AuCuAl4 (Cmme)

The starting structure is that of Al2Cu (I4/mcm), with 1/2 of the Cu replaced by Au in one ordered arrangement.

The DFT code relaxed the cell in PBEsol, with the DFT code's soft PAW datasets, plane waves to 420 eV, Gaussian smearing of 0.1 eV. A copy was also relaxed with the machine-learned potential MACE-MPA-0.

Computing times, on virtual CPUs of a shared Intel Xeon (Granite Rapids) server
Method | k-points | One run
PBEsol | 8×8×4 | 54 s on 2 CPUs
r2SCAN | 8×8×4 | 4.8 min on 1 CPU
MACE-MPA-0 | n/a | under 1 s on 1 CPU
One run is the wall time to compute the 12-atom cell from scratch, at fixed geometry with those k-points, plus any analysis of its bands, orbitals and charges, which differs between methods.

The density of states is a broadened average over interpolated bands, and can be 20% or more from the value at the Fermi level itself.

Orthorhombic, Cmme (No. 67), with a = 5.156 Å, b = 8.558 Å, c = 8.673 Å
Al 4g (0, 3/4, 0.078), 8m (0, 0.093, 0.235), 4g (0, 1/4, 0.616)
Cu 4a (1/4, 0, 0)
Au 4b (1/4, 0, 1/2)

At 0 K, PBEsol finds a vibration that is very soft or unstable.

Property | Method and value
Formation energy (eV/atom) | PBEsol gives −0.186, MACE-MPA-0 gives −0.153
Density of states within 0.4 eV of E_F (states/eV per atom) | PBEsol gives 0.33

With 10×10×5 k-points in place of 8×8×4, PBEsol gives a density of states within 0.4 eV of E_F of 0.36 states/eV per atom.